Crystal record: Ta5Re (P4/mmm)

Ta5Re was built from Ta5W (P4/mmm) by replacing W by Re.

Structure relaxed by r2SCAN in our DFT code. Also run on that structure: RPA@r2SCAN (VASP). Relaxed separately: the hybrid HSE06 (our DFT code) and PBEsol (our DFT code).

Computing times, on virtual CPUs of a shared AMD EPYC server
Method | k-points | One run
r2SCAN (our DFT code) | 12×12×4 | 52 s on 1 CPU
r2SCAN (GPAW) | 12×12×4 | not given
PBEsol (our DFT code) | 12×12×4 | 34 s on 1 CPU
r2SCAN+rVV10 (our DFT code) | 12×12×4 | 38 s on 1 CPU
MS-PBEl (VASP) | 12×12×4 | not given
HSE06 (our DFT code) | 10×10×3 | 63 s on 4 CPUs
HSEsol (our DFT code) | 10×10×3 | 47 s on 4 CPUs
RPA@r2SCAN (VASP) | n/a | not given
One run is the wall time to compute the 6-atom cell from scratch, at fixed geometry with those k-points, plus any analysis of its bands, orbitals and charges, which differs between methods. The RPA's time for a cell covers about twenty starts of its program, on the primitive cell and several k-meshes, which count as one run.

The RPA's numerical error is about 5 meV per atom in a crystal with a clear gap and 15 in one without, or at times three times that, so it doesn't resolve smaller differences. HSE06 tends to make a metal's bands too wide and its moments too large, so a GGA is often nearer to measurement. The density of states is a broadened average over interpolated bands, and can be 20% or more from the value at the Fermi level itself.

The crystal is tetragonal (P4/mmm). Its primitive cell in POSCAR format:
Ta5Re
1.0
3.235 0 0
0 3.235 0
0 0 9.9606
Ta Re
5 1
Direct
0 0 0
0 0 0.3431
0 0 0.6569
0.5 0.5 0.168
0.5 0.5 0.832
0.5 0.5 0.5

Property | r2SCAN | HSE06 | PBEsol | RPA@r2SCAN
Formation energy (eV/atom) | −0.187 | −0.231 | −0.156 | −0.162
Volume per atom (Å³) | 17.37 | 17.37 | 17.04 | n/a
Bulk modulus (GPa) | n/a | 233 | 234 | n/a
Density of states at E_F (states/eV per atom) | 0.79 | 0.66 | 0.82 | n/a
Shear modulus (GPa) | n/a | 104 | 94 | n/a
Debye temperature from elasticity (K) | n/a | 314 | 299 | n/a
Highest phonon at Γ (cm⁻¹) | 190 | 195 | 191 | n/a

It has no band gap in r2SCAN, and the states at the Fermi level are mainly Ta d. It has none in HSE06 or HSEsol either. The machine-learned potential SevenNet-l3i5 disagrees on the shear modulus, giving 25 GPa.

At 0 K, r2SCAN finds no imaginary vibration at the zone centre.